Crystal record: Ga8Te3Se3S2 (Pm)

The starting structure is that of GaSe (P-6m2), with 1/4 of the Se replaced by S and 3/8 of the Se replaced by Te in one ordered arrangement.

Structure relaxed by PBE+D3(BJ) in the program GPAW. Also run on that structure: the hybrid HSE06@PBE (GPAW). Relaxed separately: the machine-learned potential SevenNet-l3i5+D3(BJ).

Computing times, on virtual CPUs of a shared server
Method | k-points | One run
PBE+D3(BJ) (GPAW) | 4×6×2 | 2.7 min on 2 CPUs
HSE06@PBE (GPAW) | 2×4×1 | 74 s on 4 CPUs
SevenNet-l3i5+D3(BJ) | n/a | under 1 s on 1 CPU
One run is the wall time to compute the 16-atom cell from scratch, at fixed geometry with those k-points, plus any analysis of its bands, orbitals and charges, which differs between methods.

Spin-orbit coupling is left out of the properties listed below, though the crystal holds Te. The formation energy's elemental references include the S8 molecule.

Monoclinic, Pm (No. 6), with a = 6.643 Å, b = 3.865 Å, c = 16.141 Å, β = 91.7°
S 1b (0.168, 1/2, 0.8589), 1a (0.686, 0, 0.1330)
Ga 1a (0.008, 0, 0.9195), 1a (0.005, 0, 0.0716), 1b (0.170, 1/2, 0.5782), 1b (0.158, 1/2, 0.4264), 1b (0.501, 1/2, 0.9201), 1b (0.524, 1/2, 0.0721), 1a (0.655, 0, 0.5782), 1a (0.647, 0, 0.4271)
Se 1a (0.664, 0, 0.8485), 1a (0.314, 0, 0.3548), 1a (0.333, 0, 0.6509)
Te 1b (0.186, 1/2, 0.1572), 1b (0.811, 1/2, 0.3408), 1b (0.835, 1/2, 0.6628)

At 0 K, SevenNet-l3i5+D3(BJ) finds no imaginary vibration in a supercell of 64 atoms.

Band gap (eV): PBE+D3(BJ) gives 0.53, HSE06@PBE gives 1.14
Formation energy (eV/atom): PBE+D3(BJ) gives −0.486, SevenNet-l3i5+D3(BJ) gives −0.487
Volume per atom (Å³): PBE+D3(BJ) gives 25.89, SevenNet-l3i5+D3(BJ) gives 26.08
Bulk modulus (GPa): SevenNet-l3i5+D3(BJ) gives 25

In PBE+D3(BJ) the gap is direct.